Relaxed structures: Ca3N2

In Ca3N2, every Ca atom was replaced by Mg, Sr or Ba. Each began in the structure of Ca3N2, and the atoms and the lattice relaxed within its symmetry.

Ca3N2 (R-3c), relaxed in r2SCAN (our DFT code):
{"group": "R-3c", "cell": {"a": 6.161, "c": 16.511}, "sites": [["Ca", "18e", 0, 0.2991, 0.25], ["N", "12c", 0, 0, 0.1461]]}

Ca3N2 (R-3c), relaxed in MS1 (VASP):
{"group": "R-3c", "cell": {"a": 6.22, "c": 16.701}, "sites": [["Ca", "18e", 0, 0.2997, 0.75], ["N", "12c", 0, 0, 0.1466]]}

Ca3N2 (R-3c), relaxed in CAM-B3LYP (our DFT code):
{"group": "R-3c", "cell": {"a": 6.159, "c": 16.471}, "sites": [["Ca", "18e", 0, 0.2985, 0.75], ["N", "12c", 0, 0, 0.1453]]}

Ca3N2 (R-3c), relaxed in optB88-vdW (CP2K):
{"group": "R-3c", "cell": {"a": 6.191, "c": 16.569}, "sites": [["Ca", "18e", 0, 0.3001, 0.25], ["N", "12c", 0, 0, 0.146]]}

Mg3N2 (R-3c), relaxed in MS1 (VASP):
{"group": "R-3c", "cell": {"a": 5.389, "c": 14.303}, "sites": [["Mg", "18e", 0, 0.2995, 0.75], ["N", "12c", 0, 0, 0.1451]]}

Mg3N2 (R-3c), relaxed in CAM-B3LYP (our DFT code):
{"group": "R-3c", "cell": {"a": 5.356, "c": 14.155}, "sites": [["Mg", "18e", 0, 0.2974, 0.75], ["N", "12c", 0, 0, 0.144]]}

Mg3N2 (R-3c), relaxed in optB88-vdW (CP2K):
{"group": "R-3c", "cell": {"a": 5.459, "c": 14.533}, "sites": [["Mg", "18e", 0, 0.3021, 0.25], ["N", "12c", 0, 0, 0.1455]]}

Sr3N2 (R-3c), relaxed in r2SCAN (our DFT code):
{"group": "R-3c", "cell": {"a": 6.628, "c": 17.768}, "sites": [["N", "12c", 0, 0, 0.1462], ["Sr", "18e", 0, 0.2992, 0.75]]}

Sr3N2 (R-3c), relaxed in PBEsol (our DFT code):
{"group": "R-3c", "cell": {"a": 6.565, "c": 17.642}, "sites": [["N", "12c", 0, 0, 0.1469], ["Sr", "18e", 0, 0.2995, 0.25]]}

Sr3N2 (R-3c), relaxed in MS1 (VASP):
{"group": "R-3c", "cell": {"a": 6.661, "c": 17.884}, "sites": [["N", "12c", 0, 0, 0.1463], ["Sr", "18e", 0, 0.3, 0.25]]}

Sr3N2 (R-3c), relaxed in CAM-B3LYP (our DFT code):
{"group": "R-3c", "cell": {"a": 6.628, "c": 17.742}, "sites": [["N", "12c", 0, 0, 0.1452], ["Sr", "18e", 0, 0.2987, 0.25]]}

Sr3N2 (R-3c), relaxed in optB88-vdW (CP2K):
{"group": "R-3c", "cell": {"a": 6.669, "c": 17.886}, "sites": [["N", "12c", 0, 0, 0.1465], ["Sr", "18e", 0, 0.3, 0.75]]}

Ba3N2 (R-3c), relaxed in r2SCAN (our DFT code):
{"group": "R-3c", "cell": {"a": 7.047, "c": 18.472}, "sites": [["Ba", "18e", 0, 0.298, 0.75], ["N", "12c", 0, 0, 0.1416]]}

Ba3N2 (R-3c), relaxed in PBEsol (our DFT code):
{"group": "R-3c", "cell": {"a": 6.962, "c": 18.186}, "sites": [["Ba", "18e", 0, 0.2973, 0.25], ["N", "12c", 0, 0, 0.1426]]}

Ba3N2 (R-3c), relaxed in MS1 (VASP):
{"group": "R-3c", "cell": {"a": 7.027, "c": 18.488}, "sites": [["Ba", "18e", 0, 0.2991, 0.75], ["N", "12c", 0, 0, 0.1408]]}

Ba3N2 (R-3c), relaxed in CAM-B3LYP (our DFT code):
{"group": "R-3c", "cell": {"a": 7.068, "c": 18.794}, "sites": [["Ba", "18e", 0, 0.2995, 0.75], ["N", "12c", 0, 0, 0.1417]]}

Ba3N2 (R-3c), relaxed in optB88-vdW (CP2K):
{"group": "R-3c", "cell": {"a": 7.141, "c": 18.878}, "sites": [["Ba", "18e", 0, 0.2996, 0.25], ["N", "12c", 0, 0, 0.144]]}
